Computed properties of H2GeMoO6 (R-3)

This crystal was built from H2SnMoO6 (R-3; itself made from LiNbO3 by substitution) by replacing Sn by Ge.

Structure relaxed by PBE in the program GPAW. Also run on that structure: the hybrid HSE06 (our DFT code). Relaxed separately: the machine-learned potential SevenNet-l3i5 and r2SCAN (our DFT code).

Computing times, on virtual CPUs of a shared Intel Xeon (Granite Rapids) server
Method | k-points | One run
PBE (GPAW) | 7×7×7 | not given
r2SCAN (our DFT code) | 7×7×7 | 34 s on 1 CPU
HSE06 (our DFT code) | 4×4×4 | 2.8 min on 1 CPU
SevenNet-l3i5 | n/a | under 1 s on 1 CPU
One run is the wall time to compute the 10-atom cell from scratch, at fixed geometry with those k-points, plus any analysis of its bands, orbitals and charges, which differs between methods.

A machine-learned potential finds that this structure, once disturbed, distorts and gains at least 229 meV per atom.

The crystal is trigonal (R-3). Its primitive cell in POSCAR format:
H2GeMoO6
1.0
2.2819 1.3174 4.5639
-2.2819 1.3174 4.5639
0 -2.6349 4.5639
H O Mo Ge
2 6 1 1
Direct
0.2519 0.2519 0.2519
0.7481 0.7481 0.7481
0.7499 0.0687 0.4317
0.4317 0.7499 0.0687
0.2501 0.9313 0.5683
0.9313 0.5683 0.2501
0.5683 0.2501 0.9313
0.0687 0.4317 0.7499
0.5 0.5 0.5
0 0 0

Ge has 6 O at 1.93 Å; Mo has 6 O at 1.93 Å; H has 3 O at 1.45 Å.

Property | Method and value
Band gap (eV) | PBE gives 1.47, HSE06 gives 2.63, r2SCAN gives 1.80
Formation energy (eV/atom) | PBE gives −1.209, r2SCAN gives −1.342
Volume per atom (Å³) | PBE gives 8.23, SevenNet-l3i5 gives 8.43, r2SCAN gives 7.97
Harmonic-mean electron mass (m_e) | r2SCAN gives 1.314
Harmonic-mean hole mass (m_e) | r2SCAN gives 1.03

In PBE the gap is indirect; the valence edge is mainly O p; the conduction edge is mainly Mo d.

At 0 K, SevenNet-l3i5 finds it unstable, with imaginary vibration at the zone centre (down to 1538i cm⁻¹).